Computed properties of Mg2Zn2SSeTe2 (Pm)

Mg2Zn2SSeTe2 was modelled from Cd4SSeTe2 (Pm; itself made from Cd2SeTe by substitution) by replacing Cd by Mg, then rearranging the S and Te atoms into a pattern of space group Pm, then replacing 50% of the Mg by Zn in an ordered pattern.

VASP relaxed the cell in PBEsol, with PBE PAW potentials (Mg, S, Zn, Se, Te), a 450 eV cutoff, Gaussian smearing of 0.02 eV. That geometry also served for the hybrid PBE0@PBE (GPAW). A copy was also relaxed with the machine-learned potential PET-OMat-S.

Computing times, on virtual CPUs of a shared server
Method | k-points | One run
PBEsol (VASP) | 4×6×4 | not given
GLLB-SC (GPAW) | 4×6×4 | 1.9 min on 2 CPUs
PBE0@PBE (GPAW) | 2×3×2 | 2.3 min on 2 CPUs
PET-OMat-S | n/a | under 1 s on 1 CPU
One run is the wall time to compute the 8-atom cell from scratch, at fixed geometry with those k-points, plus any analysis of its bands, orbitals and charges, which differs between methods.

Spin-orbit coupling is left out of the properties listed below, though the crystal holds Te. The formation energy's elemental references include the S8 molecule.

Monoclinic, Pm (No. 6), with a = 6.943 Å, b = 4.155 Å, c = 7.283 Å, β = 90.4°
Te 1b (0.139, 1/2, 0.831), 1b (0.639, 1/2, 0.511)
Se 1a (0.118, 0, 0.334)
Zn 1b (0.517, 1/2, 0.851), 1b (0.016, 1/2, 0.492)
Mg 1a (0.966, 0, 0.013), 1a (0.487, 0, 0.308)
S 1a (0.614, 0, 0.994)

Property | Method and value
Band gap (eV) | PBEsol gives 1.09, PBE0@PBE gives 2.78
Formation energy (eV/atom) | PBEsol gives −0.766, PET-OMat-S gives −0.815
Volume per atom (Å³) | PBEsol gives 26.26, PET-OMat-S gives 27.45
Bulk modulus (GPa) | PET-OMat-S gives 45
Harmonic-mean electron mass (m_e) | PBEsol gives 0.154
Harmonic-mean hole mass (m_e) | PBEsol gives 0.39

In PBEsol the gap is direct; the valence edge is mainly Te p.

At 0 K, PET-OMat-S finds no imaginary vibration in a supercell of 16 atoms. Its PBEsol energy of mixing from Mg4SSeTe2 and Zn4SSeTe2 in the Pm structure is +27 meV/atom.